Orthorhombic Ag2TaNbS6 from first principles

This crystal was modelled from Cu2TaNbS6 (Pmc21; itself made from CuTaS3 by substitution) by replacing Cu by Ag.

Method
We optimised the atoms and lattice with plane-wave PBE in VASP, keeping the symmetry. We then ran the hybrid HSE06 (VASP) on the result. For comparison we relaxed it with the machine-learned potential MACE-MPA-0.

Computing times, on virtual CPUs of a shared server
Method | k-points | One run
PBE (VASP) | 6×2×2 | 3.6 min on 8 CPUs
HSE06 (VASP) | 3×1×1 | 4.1 min on 4 CPUs
MACE-MPA-0 | n/a | under 1 s on 1 CPU
One run is the wall time to compute the 20-atom cell from scratch, at fixed geometry with those k-points, plus any analysis of its bands, orbitals and charges, which differs between methods.

The formation energy's elemental references include the S8 molecule.

Structure
The crystal is orthorhombic (Pmc21). Its primitive cell in extended XYZ format, in Å:
20
Lattice="0 3.5414 0 12.5718 0 0 0 0 -10.4348" pbc="T T T"
S 4.302 0 -4.485
S 6.994 1.771 -5.91
S 11.891 0 -4.52
S 5.577 1.771 -0.693
S 4.224 0 -7.883
S 2.084 1.771 -2.561
S 8.347 0 -2.666
S 10.488 1.771 -7.778
S 8.27 0 -9.702
S 10.574 1.771 -0.73
S 1.998 1.771 -5.947
S 0.681 0 -9.737
Ag 6.759 0 -7.743
Ag 0.471 1.771 -7.895
Ag 5.813 0 -2.525
Ag 12.101 1.771 -2.678
Nb 7.821 1.771 -1.055
Nb 4.751 1.771 -6.273
Ta 11.003 0 -9.392
Ta 1.569 0 -4.175

Stability
At 0 K, MACE-MPA-0 finds no imaginary vibration in a supercell of 80 atoms.

Properties
Band gap (eV): PBE gives 0.46, HSE06 gives 1.24
Formation energy (eV/atom): PBE gives −0.632, MACE-MPA-0 gives −0.622
Volume per atom (Å³): PBE gives 23.23, MACE-MPA-0 gives 23.93
Bulk modulus (GPa): MACE-MPA-0 gives 22
Harmonic-mean hole mass (m_e): PBE gives 1.11

In PBE the gap is direct; the valence edge is mainly S p and Ag d; the conduction edge is mainly Nb d.